Monoclinic ZrSn2Te2Se4 from first principles

ZrSn2Te2Se4 was built from ZrSn2S2Se4 (Cm; itself made from SnSe2 by substitution) by replacing S by Te.

Method
We optimised the atoms and lattice with plane-wave r2SCAN+D3(BJ) in VASP, keeping the symmetry. We then ran vdW-DF2 (VASP) on the result. For comparison we relaxed it with rev-vdW-DF2 (VASP).

Computing times, on virtual CPUs of a shared Intel Xeon server
Method | k-points | One run
r2SCAN+D3(BJ) (VASP) | 9×9×4 | 3.4 min on 8 CPUs
rev-vdW-DF2 (VASP) | 9×9×4 | 2.4 min on 8 CPUs
vdW-DF2 (VASP) | 9×9×4 | 5.4 min on 2 CPUs
HSE06+D3(BJ) (VASP) | 5×5×2 | 21 min on 16 CPUs
One run is the wall time to compute the 9-atom cell from scratch, at fixed geometry with those k-points, plus any analysis of its bands, orbitals and charges, which differs between methods.

vdW-DF2 is the second nonlocal van der Waals functional, made for molecules. The density of states is a broadened average over interpolated bands, and can be 20% or more from the value at the Fermi level itself.

Properties
Property | Method and value
Formation energy (eV/atom) | r2SCAN+D3(BJ) gives −0.641, rev-vdW-DF2 gives −0.529
Volume per atom (Å³) | r2SCAN+D3(BJ) gives 28.65, rev-vdW-DF2 gives 28.58
Density of states within 0.4 eV of E_F (states/eV per atom) | r2SCAN+D3(BJ) gives 0.23, rev-vdW-DF2 gives 0.35, vdW-DF2 gives 0.34

It has no band gap in r2SCAN+D3(BJ).

Structure
The crystal is monoclinic (Cm). Its primitive cell in POSCAR format:
ZrSn2Te2Se4
1.0
0 -3.8316 0
-7.3629 1.9158 -0.084
2.6733 0 -9.1098
Te Se Zr Sn
2 4 1 2
Direct
0.4629 0.9257 0.1883
0.1279 0.2558 0.5375
0.8202 0.6405 0.8664
0.1956 0.3913 0.1435
0.8565 0.713 0.4801
0.5295 0.0589 0.8016
0.0128 0.0255 0.9837
0.6657 0.3314 0.3303
0.3289 0.6578 0.6686